Relaxed structures: Ru4GeSi3

One point defect at a time was put into Ru4GeSi3: Si vacancy; Ru-on-Ge antisite; Ru vacancy (next to 2 Ge, 6 Ru and 5 Si). The perfect cell has 32 atoms. Its lattice was held, and the atoms relaxed.

A neutral Si vacancy in Ru4GeSi3 (R3), 32-atom cell, relaxed in r2SCAN (VASP):
31
Lattice="6.6853 3.8598 -2.7642 6.6853 -3.8598 2.7642 0 -7.7195 -2.7642" pbc="T T T"
Si 5.622 -5.136 -4.611
Si 8.368 -4.136 -4.524
Ru 7.522 -6.279 -3.76
Ru 4.165 -3.408 -3.801
Ru 8.332 -1.89 -3.728
Ge 3.317 -5.81 -2.822
Ge 9.981 -5.676 -2.783
Ge 6.664 0.011 -2.815
Ru 6.685 -3.82 -2.532
Si 8.349 -8.002 -1.867
Si 4.977 -2.213 -1.852
Si 5.598 -9.03 -1.825
Si 6.109 -6.118 -1.799
Si 12.783 -6.12 -1.835
Si 2.265 -3.213 -1.802
Si 11.563 -2.259 -1.828
Si 9.466 -0.442 -1.813
Ru 7.545 -10.116 -1.016
Ru 4.168 -7.272 -1.034
Ru 8.352 -5.789 -0.975
Ru 4.196 -4.356 -1.029
Ru 10.954 -4.392 -0.973
Ru 7.481 -1.496 -1.038
Ru 0.849 -1.44 -0.985
Ru 5.003 0.006 -0.988
Ge 6.773 -3.861 -0.107
Ru 6.696 -7.706 0.298
Ru 3.341 -1.971 0.313
Ru 10.055 -1.911 0.283
Si 9.443 -4.183 0.841
Ru 5.044 -3.848 1.722

A neutral Si vacancy in Ru4GeSi3 (R3), 32-atom cell, relaxed in PBEsol (VASP):
31
Lattice="6.6577 3.8438 -2.7512 6.6577 -3.8438 2.7512 0 -7.6876 -2.7512" pbc="T T T"
Si 5.602 -5.122 -4.584
Si 8.334 -4.113 -4.505
Ru 4.135 -3.399 -3.775
Ru 7.506 -6.266 -3.742
Ru 8.304 -1.869 -3.702
Ge 3.305 -5.782 -2.813
Ge 9.942 -5.661 -2.777
Ge 6.637 0.006 -2.809
Ru 6.665 -3.806 -2.535
Si 8.312 -7.965 -1.852
Si 6.077 -6.095 -1.795
Si 12.725 -6.097 -1.821
Si 2.262 -3.207 -1.794
Si 4.965 -2.196 -1.841
Si 11.524 -2.24 -1.819
Si 9.417 -0.436 -1.805
Ru 7.525 -10.086 -1.002
Ru 4.139 -7.246 -1.024
Ru 8.318 -5.751 -0.969
Ru 10.909 -4.375 -0.969
Ru 4.196 -4.341 -1.019
Ru 7.439 -1.501 -1.026
Ru 0.828 -1.443 -0.978
Ru 4.984 0.024 -0.98
Ge 6.738 -3.845 -0.109
Ru 6.668 -7.677 0.28
Ru 3.327 -1.959 0.294
Ru 10.01 -1.905 0.269
Si 9.396 -4.168 0.846
Si 5.583 -1.307 0.935
Ru 5.02 -3.816 1.721

A neutral Ru-on-Ge antisite in Ru4GeSi3 (R3), 32-atom cell, relaxed in r2SCAN (VASP):
{"group": "R3", "cell": {"a": 13.371, "c": 8.292}, "sites": [["Ge", "9b", 0.1672, 0.8326, 0.9959], ["Ru", "3a", 0, 0, 0.3408], ["Ru", "3a", 0, 0, 0.6379], ["Ru", "9b", 0.0006, 0.6283, 0.8762], ["Ru", "9b", 0.0031, 0.1232, 0.8768], ["Ru", "9b", 0.0422, 0.2133, 0.2126], ["Ru", "9b", 0.1659, 0.3349, 0.7029], ["Ru", "9b", 0.1716, 0.4616, 0.2201], ["Si", "9b", 0.0533, 0.3564, 0.4505], ["Si", "9b", 0.0556, 0.861, 0.4503], ["Si", "9b", 0.1367, 0.1108, 0.1147], ["Si", "9b", 0.143, 0.6941, 0.4405]]}

A neutral Ru-on-Ge antisite in Ru4GeSi3 (R3), 32-atom cell, relaxed in PBEsol (VASP):
{"group": "R3", "cell": {"a": 13.315, "c": 8.254}, "sites": [["Ge", "9b", 0.1673, 0.3348, 0.995], ["Ru", "3a", 0, 0, 0.3404], ["Ru", "3a", 0, 0, 0.6389], ["Ru", "9b", 0.0021, 0.6285, 0.8774], ["Ru", "9b", 0.0045, 0.1234, 0.8771], ["Ru", "9b", 0.0415, 0.214, 0.213], ["Ru", "9b", 0.1661, 0.3348, 0.7006], ["Ru", "9b", 0.1733, 0.4628, 0.2204], ["Si", "9b", 0.0532, 0.356, 0.4504], ["Si", "9b", 0.0549, 0.8601, 0.4496], ["Si", "9b", 0.1367, 0.1115, 0.1146], ["Si", "9b", 0.1432, 0.6946, 0.4421]]}

A neutral Ru vacancy (next to 2 Ge, 6 Ru and 5 Si) in Ru4GeSi3 (R3), 32-atom cell, relaxed in r2SCAN (VASP):
31
Lattice="6.6853 3.8598 -2.7642 6.6853 -3.8598 2.7642 0 -7.7195 -2.7642" pbc="T T T"
Si 5.6 -5.113 -4.567
Si 6.097 -2.305 -4.553
Ru 7.541 -6.252 -3.792
Ru 4.087 -3.39 -3.74
Ge 10.026 -5.811 -2.867
Ge 6.668 0.011 -2.816
Ge 3.434 -5.624 -2.705
Ru 6.697 -3.854 -2.455
Si 9.494 -0.39 -1.987
Si 8.959 -3.194 -1.854
Si 1.68 -7.97 -1.841
Si 8.324 -8.019 -1.823
Si 6.117 -6.131 -1.838
Si 2.388 -3.278 -1.77
Si 4.902 -2.306 -1.777
Ru 7.515 -10.143 -0.993
Ru 4.201 -7.254 -1.022
Ru 8.341 -5.784 -1.006
Ru 1.679 -5.678 -1.013
Ru 10.864 -4.351 -1.028
Ru 0.825 -1.464 -1.031
Ru 7.542 -1.441 -1.011
Ru 5.014 -0.013 -1.022
Ru 11.682 -0.026 -1.018
Ge 6.619 -3.874 -0.059
Ru 3.32 -1.969 0.187
Ru 6.696 -7.713 0.298
Ru 10.026 -1.939 0.353
Si 4.989 -6.088 0.911
Si 9.44 -4.191 0.933
Si 5.584 -1.324 0.922
